Relaxed structures: InGaZnO4

One point defect at a time was put into InGaZnO4: O vacancy (next to 3 In and 1 Zn); O vacancy (next to 1 Ga and 3 Zn); Li interstitial. The perfect cell has 28 atoms. Its lattice was held, and the atoms relaxed.

A neutral O vacancy (next to 3 In and 1 Zn) in InGaZnO4 (R3m), 28-atom cell, relaxed in PBEsol (VASP):
{"group": "R3m", "cell": {"a": 6.635, "c": 25.8}, "sites": [["Ga", "3a", 0, 0, 0.7859], ["Ga", "9b", 0.0018, 0.5009, 0.7878], ["In", "3a", 0, 0, 0.0041], ["In", "9b", 0.0027, 0.5014, 0.0009], ["O", "3a", 0, 0, 0.1178], ["O", "3a", 0, 0, 0.71], ["O", "3a", 0, 0, 0.8626], ["O", "9b", 0.0017, 0.5008, 0.1217], ["O", "9b", 0.0082, 0.5041, 0.8648], ["O", "9b", 0.168, 0.336, 0.6279], ["O", "9b", 0.1692, 0.3384, 0.0439], ["Zn", "3a", 0, 0, 0.2292], ["Zn", "9b", 0.1674, 0.3348, 0.5513]]}

A neutral O vacancy (next to 1 Ga and 3 Zn) in InGaZnO4 (R3m), 28-atom cell, relaxed in PBEsol (VASP):
{"group": "R3m", "cell": {"a": 6.635, "c": 25.8}, "sites": [["Ga", "3a", 0, 0, 0.7806], ["Ga", "9b", 0.0004, 0.5002, 0.7886], ["In", "3a", 0, 0, 0.0054], ["In", "9b", 0.0018, 0.5009, 0.0006], ["O", "3a", 0, 0, 0.1207], ["O", "3a", 0, 0, 0.2941], ["O", "3a", 0, 0, 0.7082], ["O", "9b", 0.1688, 0.3376, 0.1977], ["O", "9b", 0.1696, 0.3392, 0.6285], ["O", "9b", 0.17, 0.3401, 0.0461], ["O", "9b", 0.1721, 0.3441, 0.458], ["Zn", "3a", 0, 0, 0.2174], ["Zn", "9b", 0.1842, 0.3684, 0.5506]]}
